Relaxed structures: TiSnO4

Films of TiSnO4 with (100) faces were cut to different thicknesses. Each has the bulk's composition, and bare surfaces. The in-plane lattice was held at the bulk's, and all atoms relaxed.

TiSnO4 (I-4m2), relaxed in LDA (VASP):
{"group": "I-4m2", "cell": {"a": 3.815, "c": 10.226}, "sites": [["O", "4e", 0, 0, 0.2073], ["O", "4f", 0, 0.5, 0.5566], ["Sn", "2a", 0, 0, 0], ["Ti", "2d", 0, 0.5, 0.75]]}

The (100) surface of TiSnO4 (I-4m2), 3.8 Å film, relaxed in LDA (VASP):
12
Lattice="3.8153 0 0 0 10.2264 0 0 0 14.9076" pbc="T T F"
O 1.908 3.393 5.949
O 0 9.166 6.414
O 0 5.775 6.541
Sn 1.908 5.191 6.822
O 1.908 7.15 7.34
Ti 0 7.674 7.362
Ti 1.908 2.561 7.545
O 0 2.037 7.568
Sn 0 0.078 8.086
O 1.908 0.662 8.367
O 1.908 4.053 8.494
O 0 8.506 8.959

The (100) surface of TiSnO4 (I-4m2), 5.7 Å film, relaxed in LDA (VASP):
18
Lattice="3.8153 0 0 0 10.2264 0 0 0 16.8153" pbc="T T F"
O 0 5.656 5.883
O 1.908 7.235 6.341
Sn 1.908 5.145 6.429
O 1.908 3.21 6.577
Ti 0 7.591 6.682
O 0 9.346 6.804
Sn 0 0.29 8.408
O 1.908 0.769 8.408
O 0 2.317 8.408
Ti 1.908 2.806 8.408
O 1.908 4.883 8.408
O 0 7.16 8.408
O 0 9.346 10.012
Ti 0 7.591 10.133
O 1.908 3.21 10.238
Sn 1.908 5.145 10.387
O 1.908 7.235 10.474
O 0 5.656 10.933

The (100) surface of TiSnO4 (I-4m2), 7.6 Å film, relaxed in LDA (VASP):
24
Lattice="3.8153 0 0 0 10.2264 0 0 0 18.7229" pbc="T T F"
O 0 5.7 6.124
O 0 9.39 6.41
O 1.908 3.219 6.462
Sn 1.908 5.178 6.586
O 1.908 7.221 6.631
Ti 0 7.685 6.84
O 1.908 0.563 8.173
O 0 2.115 8.225
Ti 1.908 2.584 8.165
Sn 0 0.012 8.257
O 1.908 4.625 8.509
O 0 7.952 8.594
O 1.908 2.839 10.129
O 0 9.738 10.214
Sn 1.908 5.125 10.466
O 0 5.677 10.55
O 1.908 7.229 10.498
Ti 0 7.697 10.558
Ti 1.908 2.572 11.883
Sn 0 0.065 12.137
O 0 2.108 12.092
O 1.908 4.276 12.313
O 0 8.333 12.26
O 1.908 0.587 12.599
